Relaxed structures: Mg2TiGa

One point defect at a time was put into Mg2TiGa: Ga-on-Mg antisite; Ti vacancy; Xe interstitial. The perfect cell has 32 atoms. Its lattice was held, and the atoms relaxed.

Mg2TiGa (P4/mmm), relaxed in r2SCAN+rVV10:
{"group": "P4/mmm", "cell": {"a": 4.048, "c": 4.309}, "sites": [["Ga", "1c", 0.5, 0.5, 0], ["Mg", "2e", 0, 0.5, 0.5], ["Ti", "1a", 0, 0, 0]]}

A neutral Ga-on-Mg antisite in Mg2TiGa (P4/mmm), 32-atom cell, relaxed in r2SCAN:
{"group": "Fmmm", "cell": {"a": 8.639, "b": 16.232, "c": 16.232}, "sites": [["Ga", "4b", 0, 0, 0.5], ["Ga", "16j", 0.25, 0.25, 0.1242], ["Ga", "16n", 0.249, 0, 0.127], ["Mg", "4a", 0, 0, 0], ["Mg", "8c", 0, 0.25, 0.25], ["Mg", "8h", 0, 0.2479, 0], ["Mg", "8i", 0, 0, 0.2493], ["Mg", "16m", 0, 0.1233, 0.3753], ["Mg", "16m", 0, 0.125, 0.1241], ["Ti", "16k", 0.25, 0.1251, 0.25], ["Ti", "16o", 0.2399, 0.1198, 0.5]]}

A neutral Ga-on-Mg antisite in Mg2TiGa (P4/mmm), 32-atom cell, relaxed in PBEsol:
{"group": "Fmmm", "cell": {"a": 8.61, "b": 16.139, "c": 16.139}, "sites": [["Ga", "4a", 0, 0, 0], ["Ga", "16j", 0.25, 0.25, 0.1242], ["Ga", "16n", 0.2495, 0, 0.3732], ["Mg", "4b", 0, 0, 0.5], ["Mg", "8c", 0, 0.25, 0.25], ["Mg", "8h", 0, 0.2481, 0.5], ["Mg", "8i", 0, 0, 0.2507], ["Mg", "16m", 0, 0.1233, 0.1247], ["Mg", "16m", 0, 0.125, 0.3758], ["Ti", "16k", 0.25, 0.1251, 0.25], ["Ti", "16o", 0.2402, 0.1199, 0]]}

A neutral Ga-on-Mg antisite in Mg2TiGa (P4/mmm), 32-atom cell, relaxed in r2SCAN+rVV10:
{"group": "Fmmm", "cell": {"a": 8.617, "b": 16.191, "c": 16.191}, "sites": [["Ga", "4b", 0, 0, 0.5], ["Ga", "16j", 0.25, 0.25, 0.1242], ["Ga", "16n", 0.2491, 0, 0.1269], ["Mg", "4a", 0, 0, 0], ["Mg", "8c", 0, 0.25, 0.25], ["Mg", "8h", 0, 0.2479, 0], ["Mg", "8i", 0, 0, 0.2493], ["Mg", "16m", 0, 0.1233, 0.3753], ["Mg", "16m", 0, 0.125, 0.1241], ["Ti", "16k", 0.25, 0.1251, 0.25], ["Ti", "16o", 0.24, 0.1199, 0.5]]}

A neutral Ti vacancy in Mg2TiGa (P4/mmm), 32-atom cell, relaxed in r2SCAN:
{"group": "I4/mmm", "cell": {"a": 11.478, "c": 8.639}, "sites": [["Ga", "8i", 0, 0.2621, 0], ["Ga", "8j", 0, 0.2472, 0.5], ["Mg", "16k", 0.1256, 0.3744, 0.25], ["Mg", "16m", 0.1228, 0.1228, 0.2324], ["Ti", "2b", 0, 0, 0.5], ["Ti", "4c", 0, 0.5, 0], ["Ti", "8h", 0.2443, 0.2443, 0.5]]}

A neutral Ti vacancy in Mg2TiGa (P4/mmm), 32-atom cell, relaxed in PBEsol:
{"group": "I4/mmm", "cell": {"a": 11.412, "c": 8.61}, "sites": [["Ga", "8i", 0, 0.2615, 0], ["Ga", "8j", 0, 0.2475, 0.5], ["Mg", "16k", 0.1257, 0.3743, 0.25], ["Mg", "16m", 0.1228, 0.1228, 0.2332], ["Ti", "2b", 0, 0, 0.5], ["Ti", "4c", 0, 0.5, 0], ["Ti", "8h", 0.2446, 0.2446, 0.5]]}

A neutral Ti vacancy in Mg2TiGa (P4/mmm), 32-atom cell, relaxed in r2SCAN+rVV10:
{"group": "I4/mmm", "cell": {"a": 11.448, "c": 8.617}, "sites": [["Ga", "8i", 0, 0.2619, 0], ["Ga", "8j", 0, 0.2472, 0.5], ["Mg", "16k", 0.1257, 0.3743, 0.25], ["Mg", "16m", 0.1227, 0.1227, 0.2322], ["Ti", "2b", 0, 0, 0.5], ["Ti", "4c", 0, 0.5, 0], ["Ti", "8h", 0.2443, 0.2443, 0.5]]}

A neutral Xe interstitial in Mg2TiGa (P4/mmm), 32-atom cell, relaxed in r2SCAN:
{"group": "I4/mmm", "cell": {"a": 11.478, "c": 8.639}, "sites": [["Ga", "4c", 0, 0.5, 0], ["Ga", "4e", 0, 0, 0.1287], ["Ga", "8h", 0.2495, 0.2495, 0], ["Mg", "16k", 0.1196, 0.3804, 0.25], ["Mg", "16m", 0.1416, 0.1416, 0.2579], ["Ti", "8i", 0, 0.227, 0], ["Ti", "8j", 0, 0.2701, 0.5], ["Xe", "2b", 0, 0, 0.5]]}

A neutral Xe interstitial in Mg2TiGa (P4/mmm), 32-atom cell, relaxed in PBEsol:
{"group": "I4/mmm", "cell": {"a": 11.412, "c": 8.61}, "sites": [["Ga", "4c", 0, 0.5, 0], ["Ga", "4e", 0, 0, 0.3711], ["Ga", "8h", 0.2484, 0.2484, 0.5], ["Mg", "16k", 0.1198, 0.3802, 0.25], ["Mg", "16m", 0.1411, 0.1411, 0.2407], ["Ti", "8i", 0, 0.269, 0], ["Ti", "8j", 0, 0.2276, 0.5], ["Xe", "2a", 0, 0, 0]]}

A neutral Xe interstitial in Mg2TiGa (P4/mmm), 32-atom cell, relaxed in r2SCAN+rVV10:
{"group": "I4/mmm", "cell": {"a": 11.448, "c": 8.617}, "sites": [["Ga", "4c", 0, 0.5, 0], ["Ga", "4e", 0, 0, 0.1288], ["Ga", "8h", 0.2494, 0.2494, 0], ["Mg", "16k", 0.1196, 0.3804, 0.25], ["Mg", "16m", 0.1415, 0.1415, 0.2581], ["Ti", "8i", 0, 0.2274, 0], ["Ti", "8j", 0, 0.2695, 0.5], ["Xe", "2b", 0, 0, 0.5]]}
